Relaxed structures: In6PSb5

Shear strain was applied to In6PSb5 between [100] and [010]. The strain is the decrease of the right angle between them, in hundredths of a radian. Only the atoms relaxed in the strained cells.

In6PSb5 (C222), relaxed in GAM (VASP):
{"group": "C222", "cell": {"a": 6.618, "b": 19.837, "c": 6.622}, "sites": [["In", "4k", 0.25, 0.25, 0.7407], ["In", "8l", 0.2344, 0.423, 0.2311], ["P", "2b", 0, 0.5, 0], ["Sb", "2d", 0, 0, 0.5], ["Sb", "4g", 0, 0.1651, 0], ["Sb", "4h", 0, 0.3382, 0.5]]}

In6PSb5 (C222), +2.25% shear strain between [100] and [010], relaxed in r2SCAN (our DFT code):
{"group": "P2", "cell": {"a": 6.447, "b": 6.448, "c": 10.11, "beta": 107.3}, "sites": [["In", "1b", 0, 0.7386, 0.5], ["In", "1d", 0.5, 0.257, 0.5], ["In", "2e", 0.1869, 0.2311, 0.8448], ["In", "2e", 0.3401, 0.7656, 0.1556], ["P", "1c", 0.5, 0.0005, 0], ["Sb", "1a", 0, 0.501, 0], ["Sb", "2e", 0.1645, 0.0025, 0.3313], ["Sb", "2e", 0.3382, 0.5022, 0.676]]}

In6PSb5 (C222), +2.25% shear strain between [100] and [010], relaxed in PBEsol (our DFT code):
{"group": "P2", "cell": {"a": 6.408, "b": 6.416, "c": 10.057, "beta": 107.28}, "sites": [["In", "1b", 0, 0.738, 0.5], ["In", "1d", 0.5, 0.2577, 0.5], ["In", "2e", 0.187, 0.2303, 0.845], ["In", "2e", 0.34, 0.7659, 0.1554], ["P", "1c", 0.5, 0.0006, 0], ["Sb", "1a", 0, 0.5012, 0], ["Sb", "2e", 0.1646, 0.0027, 0.3316], ["Sb", "2e", 0.3382, 0.5024, 0.6765]]}

In6PSb5 (C222), +4.5% shear strain between [100] and [010], relaxed in r2SCAN (our DFT code):
{"group": "P2", "cell": {"a": 6.448, "b": 6.448, "c": 10.043, "beta": 106.13}, "sites": [["In", "1b", 0, 0.7364, 0.5], ["In", "1d", 0.5, 0.2546, 0.5], ["In", "2e", 0.188, 0.2294, 0.845], ["In", "2e", 0.3392, 0.764, 0.1557], ["P", "1c", 0.5, 0.0013, 0], ["Sb", "1a", 0, 0.5023, 0], ["Sb", "2e", 0.1633, 0.0049, 0.3313], ["Sb", "2e", 0.3385, 0.5045, 0.676]]}

In6PSb5 (C222), +4.5% shear strain between [100] and [010], relaxed in PBEsol (our DFT code):
{"group": "P2", "cell": {"a": 6.41, "b": 6.416, "c": 9.99, "beta": 106.11}, "sites": [["In", "1b", 0, 0.7355, 0.5], ["In", "1d", 0.5, 0.2551, 0.5], ["In", "2e", 0.1884, 0.2287, 0.8452], ["In", "2e", 0.3388, 0.7644, 0.1557], ["P", "1c", 0.5, 0.0011, 0], ["Sb", "1a", 0, 0.5022, 0], ["Sb", "2e", 0.1631, 0.0052, 0.3317], ["Sb", "2e", 0.3388, 0.5047, 0.6765]]}

In6PSb5 (C222), +6.75% shear strain between [100] and [010], relaxed in r2SCAN (our DFT code):
{"group": "P2", "cell": {"a": 6.45, "b": 6.448, "c": 9.976, "beta": 104.95}, "sites": [["In", "1b", 0, 0.7343, 0.5], ["In", "1d", 0.5, 0.2523, 0.5], ["In", "2e", 0.1892, 0.2278, 0.8452], ["In", "2e", 0.3383, 0.7623, 0.1559], ["P", "1c", 0.5, 0.0019, 0], ["Sb", "1a", 0, 0.5034, 0], ["Sb", "2e", 0.1622, 0.0073, 0.3313], ["Sb", "2e", 0.3387, 0.5066, 0.6759]]}

In6PSb5 (C222), +6.75% shear strain between [100] and [010], relaxed in PBEsol (our DFT code):
{"group": "P2", "cell": {"a": 6.412, "b": 6.416, "c": 9.924, "beta": 104.94}, "sites": [["In", "1b", 0, 0.7332, 0.5], ["In", "1d", 0.5, 0.2528, 0.5], ["In", "2e", 0.1897, 0.2271, 0.8454], ["In", "2e", 0.3377, 0.7627, 0.1559], ["P", "1c", 0.5, 0.0017, 0], ["Sb", "1a", 0, 0.5033, 0], ["Sb", "2e", 0.1618, 0.0078, 0.3317], ["Sb", "2e", 0.339, 0.507, 0.6765]]}

In6PSb5 (C222), +6.75% shear strain between [100] and [010], relaxed in GAM (VASP):
{"group": "P2", "cell": {"a": 6.621, "b": 6.624, "c": 10.247, "beta": 104.94}, "sites": [["In", "1b", 0, 0.735, 0.5], ["In", "1d", 0.5, 0.2537, 0.5], ["In", "2e", 0.1915, 0.2274, 0.8466], ["In", "2e", 0.3405, 0.7651, 0.1548], ["P", "1c", 0.5, 0.0009, 0], ["Sb", "1a", 0, 0.5029, 0], ["Sb", "2e", 0.1619, 0.006, 0.3304], ["Sb", "2e", 0.3388, 0.5053, 0.6764]]}
